MnTlOF3 (P21)

The starting structure is that of LiVOF3 (P21), with V replaced by Mn, and Li replaced by Tl.

Method
VASP relaxed the atoms and the lattice in PBE+U, with PBE PAW potentials (O, F, Mn_pv, Tl_d), a 520 eV cutoff, Gaussian smearing of 0.05 eV, U = 3.9 eV on Mn d and 5×4×2 k-points along the computed cell's own vectors. r2SCAN was run once at that geometry, with no U, from the same starting spins. The spins are collinear and spin–orbit coupling is left out, so no moment has an orbital part. An atom's moment is the part within a sphere round it, so the atoms' moments needn't add up to the cell's. In a test, such moments on V to Ni lay typically 0.2 to 0.4 μB from measured ordered moments. In a test, a search of spin orders like the one below ended with antiparallel spins for three in four known antiferromagnets, and with parallel ones for seven in eight ferromagnets.

Computing times, on virtual CPUs of a shared Intel Xeon server
Method | k-points | Work | Runs | Total CPU time
PBE+U (VASP) | 5×4×2 | 1 cell of 24 atoms, relaxed | 12 | 9.8 h
r2SCAN (VASP) | 5×4×2 | 1 cell of 24 atoms, fixed geometry | 1 | 2.6 h
A total includes any relaxation, mostly from another method's geometry, and further runs for band edges, spin states, other properties or references, whose cells and meshes can differ.

A machine-learned potential finds that the relaxed structure, once disturbed, distorts and gains about 24 meV per atom or more. The atoms moved far, or the cell changed much in shape, as it relaxed. So its bonds may not be those of the starting structure. In a metal, r2SCAN tends to overstate moments. The PBE+U formation energy is against the pure elements, each relaxed by the same method but with no U on Mn. It includes the fitted corrections of Wang et al. (2021) that the Materials Project uses: −0.687 eV for each O, −0.462 eV for each F and −1.668 eV for each Mn. In a test on known compounds, such values lay typically 0.05 eV per atom from measured enthalpies, and over 0.18 in one case of ten. It doesn't show whether the crystal is stable against other compounds.

Structure
The crystal is monoclinic (P21). Its 24-atom cell in POSCAR format:
MnTlOF3
1.0
0 -5.0254 0
-5.728 0 -0.5301
-1.1293 0 -12.5913
O F Mn Tl
4 12 4 4
Direct
0.2086 0.5116 0.9481
0.7086 0.9884 0.5519
0.2086 0.0116 0.4481
0.7086 0.4884 0.0519
0.3005 0.2087 0.6705
0.2028 0.02 0.9497
0.1099 0.708 0.6673
0.6099 0.792 0.8327
0.7028 0.48 0.5503
0.8005 0.2913 0.8295
0.3005 0.7087 0.1705
0.2028 0.52 0.4497
0.1099 0.208 0.1673
0.6099 0.292 0.3327
0.7028 0.98 0.0503
0.8005 0.7913 0.3295
0.9513 0.757 0.5022
0.4513 0.743 0.9978
0.9513 0.257 0.0022
0.4513 0.243 0.4978
0.8581 0.0414 0.7062
0.3581 0.4586 0.7938
0.8581 0.5414 0.2062
0.3581 0.9586 0.2938

Spin moments in μB, in the same order of atoms:
PBE+U: 0.12 −0.12 −0.12 0.12 0.01 0.00 0.00 0.00 0.00 −0.01 −0.01 0.00 0.00 0.00 0.00 0.01 4.29 −4.29 −4.29 4.29 0.04 −0.04 −0.04 0.04
r2SCAN: 0.09 −0.09 −0.09 0.09 0.02 −0.03 0.01 −0.01 0.03 −0.02 −0.02 0.03 −0.01 0.01 −0.03 0.02 4.11 −4.11 −4.11 4.11 0.04 −0.04 −0.04 0.04

Results
Property | Method and value
Net spin moment of the 24-atom cell | PBE+U gives 0.00 μB, r2SCAN gives 0.00 μB
Formation energy | PBE+U gives −2.156 eV/atom
Volume | PBE+U gives 14.98 Å³ per atom

In PBE+U the state given has antiparallel spins that cancel, and no gap or one of under 0.1 eV. Its spins started with sizes of 5 μB on Mn. The cell was doubled to hold this order. The crystal was first relaxed from a start with parallel spins, and two other patterns of signs were then tried at that geometry. The lower lay 12 meV per atom of Mn below the first state, so it was relaxed in its turn and is the one given. The first had parallel spins, with a net moment of 17.43 μB for this cell. An order that wasn't tried may lie lower. The relaxation kept the symmetry of the atoms and their starting spins. Any distortions of under 0.02 Å were then averaged out.